Relaxed structures: Lu2MoO6

Films of Lu2MoO6 with (101) faces were cut to different thicknesses. Each has the bulk's composition, and bare surfaces. Indices refer to the conventional cell of the ordered crystal (I-42m). The in-plane lattice was held at the bulk's, and all atoms relaxed.

Lu2MoO6 (I-42m), relaxed in r2SCAN+rVV10:
{"group": "I-42m", "cell": {"a": 3.992, "c": 15.07}, "sites": [["Lu", "4e", 0, 0, 0.3144], ["Mo", "2a", 0, 0, 0], ["O", "4d", 0, 0.5, 0.25], ["O", "8i", 0.2467, 0.2467, 0.0719]]}

The (101) surface of Lu2MoO6 (I-42m), 3.9 Å film, relaxed in HSE06:
9
Lattice="8.08 -0.0048 0 -0.9979 3.8946 0 0 0 15.4618" pbc="T T F"
O -0.556 2.978 6.535
O 4.58 3.291 6.801
O 1.989 1.513 7.029
Lu 5.867 1.494 7.13
Mo 0.999 0.241 7.731
Lu 3.211 2.889 8.332
O 7.6 0.875 8.433
O 4.473 1.188 8.661
O 1.046 3.389 8.927

The (101) surface of Lu2MoO6 (I-42m), 3.9 Å film, relaxed in PBEsol:
9
Lattice="8.0416 -0.0001 0 -0.9909 3.8671 0 0 0 15.4618" pbc="T T F"
O -0.562 2.945 6.527
O 4.561 3.266 6.798
O 1.988 1.527 7.014
Lu 5.845 1.48 7.142
Mo 0.993 0.245 7.731
Lu 3.196 2.862 8.319
O 7.546 0.89 8.448
O 4.454 1.178 8.664
O 1.058 3.36 8.935

The (101) surface of Lu2MoO6 (I-42m), 3.9 Å film, relaxed in r2SCAN:
9
Lattice="8.0679 -0.0009 0 -0.9945 3.8814 0 0 0 15.4618" pbc="T T F"
O -0.559 2.956 6.527
O 4.57 3.282 6.794
O 1.997 1.522 7.023
Lu 5.858 1.491 7.132
Mo 0.997 0.242 7.731
Lu 3.208 2.88 8.329
O 7.573 0.883 8.439
O 4.471 1.189 8.667
O 1.057 3.37 8.935

The (101) surface of Lu2MoO6 (I-42m), 3.9 Å film, relaxed in r2SCAN+rVV10:
9
Lattice="8.0461 0.0012 0 -0.9908 3.867 0 0 0 15.4618" pbc="T T F"
O -0.555 2.942 6.524
O 4.552 3.271 6.789
O 1.996 1.519 7.024
Lu 5.841 1.489 7.126
Mo 0.995 0.24 7.731
Lu 3.201 2.873 8.336
O 7.549 0.881 8.438
O 4.465 1.188 8.672
O 1.054 3.354 8.938

The (101) surface of Lu2MoO6 (I-42m), 7.7 Å film, relaxed in HSE06:
18
Lattice="8.08 -0.0048 0 -0.9979 3.8946 0 0 0 19.3206" pbc="T T F"
O 0.397 3.231 6.365
O 5.537 3.53 6.814
O 3.02 1.749 6.91
Lu 6.827 1.749 7.034
Mo 1.979 0.497 7.556
O 0.513 1.175 8.248
Lu 4.153 3.126 8.401
O 5.537 1.425 8.715
O 1.998 3.646 8.772
O -0.519 3.001 10.548
O 4.528 3.241 10.606
Lu 5.922 1.504 10.92
O 1.971 1.549 11.073
Mo 1.013 0.249 11.765
Lu 3.242 2.905 12.286
O 7.577 0.841 12.41
O 4.514 1.193 12.507
O 1.084 3.407 12.955

The (101) surface of Lu2MoO6 (I-42m), 7.7 Å film, relaxed in PBEsol:
18
Lattice="8.0416 -0.0001 0 -0.9909 3.8671 0 0 0 19.3206" pbc="T T F"
O 0.39 3.194 6.403
O 5.514 3.506 6.831
O 3.007 1.758 6.944
Lu 6.8 1.736 7.069
Mo 1.963 0.495 7.607
O 0.484 1.18 8.307
Lu 4.133 3.102 8.409
O 5.504 1.413 8.725
O 2.002 3.614 8.832
O -0.52 2.968 10.489
O 4.518 3.221 10.596
Lu 5.899 1.494 10.911
O 1.981 1.563 11.013
Mo 1.014 0.252 11.713
Lu 3.226 2.881 12.252
O 7.533 0.857 12.377
O 4.493 1.184 12.49
O 1.094 3.375 12.917

The (101) surface of Lu2MoO6 (I-42m), 7.7 Å film, relaxed in r2SCAN:
18
Lattice="8.0679 -0.0009 0 -0.9945 3.8814 0 0 0 19.3206" pbc="T T F"
O 0.39 3.207 6.404
O 5.524 3.519 6.819
O 3.008 1.754 6.949
Lu 6.813 1.743 7.053
Mo 1.963 0.493 7.609
O 0.481 1.174 8.301
Lu 4.142 3.116 8.409
O 5.519 1.421 8.72
O 2 3.627 8.831
O -0.516 2.982 10.49
O 4.533 3.237 10.6
Lu 5.92 1.503 10.912
O 1.996 1.563 11.02
Mo 1.024 0.252 11.711
Lu 3.244 2.897 12.267
O 7.569 0.854 12.372
O 4.515 1.192 12.501
O 1.098 3.389 12.916

The (101) surface of Lu2MoO6 (I-42m), 7.7 Å film, relaxed in r2SCAN+rVV10:
18
Lattice="8.0461 0.0012 0 -0.9908 3.867 0 0 0 19.3206" pbc="T T F"
O 0.38 3.19 6.431
O 5.493 3.502 6.82
O 2.982 1.745 6.973
Lu 6.783 1.736 7.058
Mo 1.941 0.487 7.643
O 0.456 1.167 8.33
Lu 4.119 3.104 8.419
O 5.493 1.415 8.723
O 1.986 3.609 8.863
O -0.502 2.971 10.458
O 4.533 3.229 10.598
Lu 5.916 1.504 10.902
O 2.014 1.566 10.99
Mo 1.038 0.256 11.678
O 7.566 0.859 12.347
Lu 3.248 2.891 12.262
O 4.52 1.192 12.5
O 1.107 3.376 12.89

The (101) surface of Lu2MoO6 (I-42m), 11.6 Å film, relaxed in HSE06:
27
Lattice="8.08 -0.0048 0 -0.9979 3.8946 0 0 0 23.1793" pbc="T T F"
O 1.863 1.47 6.414
O -0.616 3.006 6.387
Lu 5.964 1.463 6.962
O 4.647 3.208 6.969
Mo 1.17 0.312 7.422
O -0.245 1.029 8.372
O 1.513 3.571 8.376
O 5.046 1.267 8.853
Lu 3.655 2.997 8.885
Lu 6.522 1.6 10.424
O 2.488 1.708 10.406
O 5.093 3.315 10.63
O -0.05 3.211 10.848
Mo 1.985 0.533 11.59
O 2.482 3.859 12.331
O 6.002 1.472 12.549
O 0.979 1.322 12.773
Lu 4.576 3.176 12.756
Lu 7.416 1.886 14.295
O 6.03 3.595 14.326
O 3.702 2.041 14.807
O 0.938 3.424 14.803
Mo 2.805 0.731 15.758
O 6.445 1.593 16.21
Lu 5.131 3.325 16.217
O 4.075 0.058 16.793
O 1.642 1.413 16.765

The (101) surface of Lu2MoO6 (I-42m), 11.6 Å film, relaxed in PBEsol:
27
Lattice="8.0416 -0.0001 0 -0.9909 3.8671 0 0 0 23.1793" pbc="T T F"
O -0.592 3.013 6.436
O 1.91 1.515 6.525
Lu 5.974 1.454 7.016
O 4.658 3.183 6.998
Mo 1.178 0.336 7.511
O -0.267 1.062 8.446
O 1.52 3.528 8.467
O 5.018 1.241 8.873
Lu 3.648 2.962 8.898
Lu 6.496 1.571 10.432
O 2.47 1.713 10.395
O 5.07 3.268 10.629
O -0.073 3.173 10.846
Mo 1.978 0.523 11.59
O 2.502 3.833 12.334
O 5.988 1.443 12.55
Lu 4.563 3.136 12.747
O 0.973 1.33 12.784
Lu 7.382 1.859 14.282
O 6.018 3.557 14.307
O 3.686 2.075 14.733
O 0.934 3.378 14.712
Mo 2.769 0.744 15.668
O 6.39 1.566 16.182
Lu 5.077 3.284 16.163
O 4.024 0.075 16.743
O 1.56 1.425 16.655

The (101) surface of Lu2MoO6 (I-42m), 11.6 Å film, relaxed in r2SCAN:
27
Lattice="8.0679 -0.0009 0 -0.9945 3.8814 0 0 0 23.1793" pbc="T T F"
O -0.575 3.032 6.43
O 1.949 1.521 6.545
Lu 5.997 1.463 6.994
O 4.682 3.2 6.977
Mo 1.196 0.338 7.508
O -0.255 1.06 8.437
O 1.518 3.537 8.476
O 5.039 1.245 8.856
Lu 3.661 2.97 8.883
Lu 6.519 1.575 10.429
O 2.474 1.719 10.396
O 5.084 3.28 10.625
O -0.078 3.195 10.852
Mo 1.983 0.529 11.59
O 2.508 3.857 12.327
O 6.009 1.449 12.554
O 0.98 1.337 12.783
Lu 4.577 3.146 12.75
Lu 7.406 1.862 14.296
O 6.033 3.568 14.323
O 3.69 2.071 14.742
O 0.944 3.39 14.703
Mo 2.765 0.741 15.671
O 6.4 1.572 16.202
Lu 5.088 3.298 16.186
O 1.536 1.415 16.634
O 4.017 0.072 16.75

The (101) surface of Lu2MoO6 (I-42m), 15.4 Å film, relaxed in HSE06:
36
Lattice="8.08 -0.0048 0 -0.9979 3.8946 0 0 0 27.038" pbc="T T F"
O 1.815 1.462 6.359
O -0.654 3 6.365
Lu 5.932 1.466 6.948
O 4.614 3.21 6.965
Mo 1.145 0.311 7.387
O 1.504 3.573 8.321
O 7.814 1.023 8.351
O 5.031 1.279 8.85
Lu 3.639 3.01 8.887
O 2.454 1.683 10.339
Lu 6.519 1.607 10.4
O 5.102 3.328 10.633
O -0.033 3.186 10.804
Mo 1.99 0.517 11.54
O 2.497 3.804 12.212
O 6.047 1.509 12.563
O 0.966 1.266 12.754
Lu 4.624 3.225 12.785
O 3.522 1.92 14.284
Lu 7.453 1.874 14.253
O 6.031 3.58 14.475
O 0.959 3.41 14.826
Mo 2.984 0.771 15.498
O 4.472 0.19 16.234
O 6.984 1.735 16.405
Lu 5.571 3.439 16.638
O 2.016 1.571 16.699
Lu 0.339 2.164 18.151
O 7.034 3.867 18.188
O 4.716 2.305 18.687
O 1.94 3.684 18.717
Mo 3.824 0.997 19.651
O 7.468 1.866 20.073
Lu 6.153 3.598 20.09
O 5.105 0.326 20.673
O 2.683 1.684 20.679

The (101) surface of Lu2MoO6 (I-42m), 15.4 Å film, relaxed in PBEsol:
36
Lattice="8.0416 -0.0001 0 -0.9909 3.8671 0 0 0 27.038" pbc="T T F"
O -0.631 3.007 6.424
O 1.856 1.504 6.466
Lu 5.942 1.46 7.015
O 4.624 3.188 7.008
Mo 1.154 0.335 7.481
O 7.758 1.062 8.434
O 1.518 3.533 8.413
O 5.006 1.259 8.885
Lu 3.636 2.982 8.916
O 2.447 1.688 10.345
Lu 6.495 1.584 10.422
O 5.082 3.29 10.647
O -0.047 3.151 10.814
Mo 1.986 0.51 11.558
O 2.513 3.768 12.236
O 6.025 1.487 12.571
O 0.958 1.276 12.778
Lu 4.612 3.192 12.787
O 3.501 1.928 14.26
Lu 7.417 1.85 14.251
O 6.008 3.543 14.467
O 0.938 3.365 14.802
Mo 2.968 0.762 15.48
O 4.471 0.188 16.224
O 6.957 1.71 16.392
Lu 5.549 3.403 16.616
O 1.998 1.573 16.693
Lu 0.332 2.135 18.122
O 7.01 3.833 18.154
O 4.692 2.337 18.604
O 1.924 3.637 18.625
Mo 3.781 1.009 19.557
O 7.408 1.841 20.03
Lu 6.093 3.559 20.023
O 5.052 0.342 20.615
O 2.604 1.696 20.572

The (101) surface of Lu2MoO6 (I-42m), 15.4 Å film, relaxed in r2SCAN:
36
Lattice="8.0679 -0.0009 0 -0.9945 3.8814 0 0 0 27.038" pbc="T T F"
O -0.616 3.021 6.407
O 1.889 1.507 6.468
Lu 5.964 1.468 6.983
O 4.646 3.205 6.98
Mo 1.171 0.335 7.466
O -0.27 1.057 8.414
O 1.519 3.544 8.409
O 5.029 1.265 8.861
Lu 3.651 2.991 8.896
O 2.457 1.694 10.342
Lu 6.518 1.59 10.412
O 5.098 3.303 10.636
O -0.048 3.172 10.811
Mo 1.992 0.516 11.551
O 2.515 3.789 12.23
O 6.045 1.492 12.567
O 0.965 1.282 12.77
Lu 4.624 3.203 12.784
O 3.508 1.933 14.268
Lu 7.443 1.857 14.254
O 6.026 3.555 14.471
O 0.943 3.386 14.808
Mo 2.975 0.768 15.487
O 4.482 0.197 16.227
O 6.98 1.717 16.402
Lu 5.564 3.414 16.626
O 2.001 1.578 16.696
Lu 0.33 2.14 18.142
O 7.026 3.845 18.177
O 4.699 2.33 18.624
O 1.934 3.65 18.629
Mo 3.782 1.004 19.572
O 7.424 1.848 20.058
Lu 6.109 3.574 20.055
O 5.052 0.338 20.631
O 2.59 1.687 20.57

The (101) surface of Lu2MoO6 (I-42m), 15.4 Å film, relaxed in r2SCAN+rVV10:
36
Lattice="8.0461 0.0012 0 -0.9908 3.867 0 0 0 27.038" pbc="T T F"
O -0.523 3.064 6.456
O 2.031 1.558 6.644
Lu 6.024 1.479 7.008
O 4.711 3.208 6.983
Mo 1.23 0.368 7.562
O -0.239 1.083 8.47
O 1.523 3.512 8.532
O 5.04 1.249 8.856
Lu 3.671 2.965 8.884
Lu 6.512 1.573 10.428
O 2.468 1.703 10.36
O 5.086 3.274 10.635
O -0.065 3.174 10.835
Mo 1.995 0.521 11.563
O 2.518 3.784 12.249
O 6.035 1.47 12.573
O 0.973 1.301 12.775
Lu 4.614 3.175 12.783
Lu 7.431 1.836 14.255
O 3.479 1.943 14.263
O 6.014 3.525 14.465
O 0.93 3.377 14.789
Mo 2.957 0.768 15.475
O 4.479 0.217 16.203
O 6.97 1.696 16.403
Lu 5.546 3.385 16.61
O 1.974 1.576 16.678
Lu 0.313 2.104 18.155
O 6.993 3.809 18.182
O 1.933 3.617 18.506
O 4.646 2.335 18.568
Mo 3.702 1.001 19.476
Lu 6.02 3.539 20.03
O 7.33 1.819 20.055
O 2.427 1.66 20.395
O 4.933 0.341 20.582
